Relaxed structures: YSc4GaN6

Biaxial strain was applied to YSc4GaN6 in the (100) plane. Positive strain is tensile. Indices refer to the conventional cell of the ordered crystal (Cm). The atoms and the rest of the lattice relaxed, so that the only stress is the imposed one.

YSc4GaN6 (Cm), -0.5% biaxial strain in the (100) plane, relaxed in r2SCAN (VASP):
{"group": "Cm", "cell": {"a": 10.231, "b": 4.536, "c": 6.41, "beta": 109.07}, "sites": [["Ga", "2a", 0.0085, 0, 0.9864], ["N", "2a", 0.0024, 0.5, 0.5117], ["N", "2a", 0.0046, 0.5, 0.9937], ["N", "2a", 0.1565, 0, 0.3311], ["N", "2a", 0.1617, 0, 0.824], ["N", "2a", 0.3236, 0.5, 0.1763], ["N", "2a", 0.3374, 0.5, 0.6784], ["Sc", "2a", 0.0006, 0, 0.5007], ["Sc", "2a", 0.1659, 0.5, 0.3314], ["Sc", "2a", 0.1665, 0.5, 0.8323], ["Sc", "2a", 0.337, 0, 0.6702], ["Y", "2a", 0.3353, 0, 0.164]]}

YSc4GaN6 (Cm), -0.5% biaxial strain in the (100) plane, relaxed in PBEsol (VASP):
{"group": "Cm", "cell": {"a": 10.147, "b": 4.504, "c": 6.364, "beta": 108.92}, "sites": [["Ga", "2a", 0.0068, 0, 0.9882], ["N", "2a", 0.0026, 0.5, 0.5115], ["N", "2a", 0.0047, 0.5, 0.9939], ["N", "2a", 0.158, 0, 0.3336], ["N", "2a", 0.1623, 0, 0.8235], ["N", "2a", 0.3243, 0.5, 0.175], ["N", "2a", 0.3362, 0.5, 0.6755], ["Sc", "2a", 0.0007, 0, 0.5016], ["Sc", "2a", 0.1662, 0.5, 0.8318], ["Sc", "2a", 0.1666, 0.5, 0.3329], ["Sc", "2a", 0.3361, 0, 0.6688], ["Y", "2a", 0.3354, 0, 0.1637]]}

YSc4GaN6 (Cm), +0.5% biaxial strain in the (100) plane, relaxed in r2SCAN (VASP):
{"group": "Cm", "cell": {"a": 10.205, "b": 4.582, "c": 6.474, "beta": 109.41}, "sites": [["Ga", "2a", 0.0082, 0, 0.9834], ["N", "2a", 0.0025, 0.5, 0.5123], ["N", "2a", 0.0042, 0.5, 0.9933], ["N", "2a", 0.1564, 0, 0.3311], ["N", "2a", 0.162, 0, 0.8241], ["N", "2a", 0.3231, 0.5, 0.1771], ["N", "2a", 0.3377, 0.5, 0.6791], ["Sc", "2a", 0.0008, 0, 0.5003], ["Sc", "2a", 0.1658, 0.5, 0.3309], ["Sc", "2a", 0.167, 0.5, 0.8328], ["Sc", "2a", 0.3374, 0, 0.6709], ["Y", "2a", 0.3348, 0, 0.1647]]}

YSc4GaN6 (Cm), +0.5% biaxial strain in the (100) plane, relaxed in PBEsol (VASP):
{"group": "Cm", "cell": {"a": 10.112, "b": 4.549, "c": 6.428, "beta": 109.21}, "sites": [["Ga", "2a", 0.0061, 0, 0.9866], ["N", "2a", 0.0028, 0.5, 0.5119], ["N", "2a", 0.0044, 0.5, 0.9935], ["N", "2a", 0.1579, 0, 0.3336], ["N", "2a", 0.1626, 0, 0.8236], ["N", "2a", 0.3243, 0.5, 0.175], ["N", "2a", 0.3363, 0.5, 0.6754], ["Sc", "2a", 0.001, 0, 0.5016], ["Sc", "2a", 0.1666, 0.5, 0.8322], ["Sc", "2a", 0.1667, 0.5, 0.3329], ["Sc", "2a", 0.3364, 0, 0.6695], ["Y", "2a", 0.3349, 0, 0.1642]]}

YSc4GaN6 (Cm), +1% biaxial strain in the (100) plane, relaxed in r2SCAN (VASP):
{"group": "Cm", "cell": {"a": 10.197, "b": 4.604, "c": 6.506, "beta": 109.62}, "sites": [["Ga", "2a", 0.0085, 0, 0.9819], ["N", "2a", 0.0025, 0.5, 0.5127], ["N", "2a", 0.004, 0.5, 0.993], ["N", "2a", 0.156, 0, 0.3306], ["N", "2a", 0.1622, 0, 0.8241], ["N", "2a", 0.3226, 0.5, 0.1778], ["N", "2a", 0.3379, 0.5, 0.6797], ["Sc", "2a", 0.0008, 0, 0.5], ["Sc", "2a", 0.1658, 0.5, 0.3306], ["Sc", "2a", 0.1674, 0.5, 0.833], ["Sc", "2a", 0.3377, 0, 0.6715], ["Y", "2a", 0.3346, 0, 0.1651]]}

YSc4GaN6 (Cm), +1% biaxial strain in the (100) plane, relaxed in PBEsol (VASP):
{"group": "Cm", "cell": {"a": 10.097, "b": 4.571, "c": 6.46, "beta": 109.37}, "sites": [["Ga", "2a", 0.0058, 0, 0.9854], ["N", "2a", 0.0028, 0.5, 0.5121], ["N", "2a", 0.0042, 0.5, 0.9933], ["N", "2a", 0.1579, 0, 0.3337], ["N", "2a", 0.1627, 0, 0.8236], ["N", "2a", 0.3242, 0.5, 0.1753], ["N", "2a", 0.3364, 0.5, 0.6756], ["Sc", "2a", 0.0011, 0, 0.5015], ["Sc", "2a", 0.1668, 0.5, 0.3328], ["Sc", "2a", 0.1669, 0.5, 0.8324], ["Sc", "2a", 0.3365, 0, 0.6699], ["Y", "2a", 0.3347, 0, 0.1645]]}

YSc4GaN6 (Cm), +1% biaxial strain in the (100) plane, other dimensions held, relaxed in r2SCAN (VASP):
{"group": "Cm", "cell": {"a": 10.228, "b": 4.604, "c": 6.506, "beta": 109.41}, "sites": [["Ga", "2a", 0.0085, 0, 0.9814], ["N", "2a", 0.0025, 0.5, 0.5125], ["N", "2a", 0.0041, 0.5, 0.9931], ["N", "2a", 0.1564, 0, 0.3315], ["N", "2a", 0.1619, 0, 0.8243], ["N", "2a", 0.3225, 0.5, 0.1778], ["N", "2a", 0.338, 0.5, 0.68], ["Sc", "2a", 0.0009, 0, 0.4999], ["Sc", "2a", 0.1656, 0.5, 0.3304], ["Sc", "2a", 0.1671, 0.5, 0.8328], ["Sc", "2a", 0.3378, 0, 0.6713], ["Y", "2a", 0.3346, 0, 0.165]]}

YSc4GaN6 (Cm), +1% biaxial strain in the (100) plane, other dimensions held, relaxed in PBEsol (VASP):
{"group": "Cm", "cell": {"a": 10.139, "b": 4.571, "c": 6.46, "beta": 109.24}, "sites": [["Ga", "2a", 0.0063, 0, 0.9845], ["N", "2a", 0.0027, 0.5, 0.5121], ["N", "2a", 0.0042, 0.5, 0.9933], ["N", "2a", 0.1581, 0, 0.3342], ["N", "2a", 0.1625, 0, 0.8237], ["N", "2a", 0.3237, 0.5, 0.1757], ["N", "2a", 0.3365, 0.5, 0.6761], ["Sc", "2a", 0.0011, 0, 0.5012], ["Sc", "2a", 0.1667, 0.5, 0.8323], ["Sc", "2a", 0.1667, 0.5, 0.3326], ["Sc", "2a", 0.3367, 0, 0.6698], ["Y", "2a", 0.3348, 0, 0.1645]]}
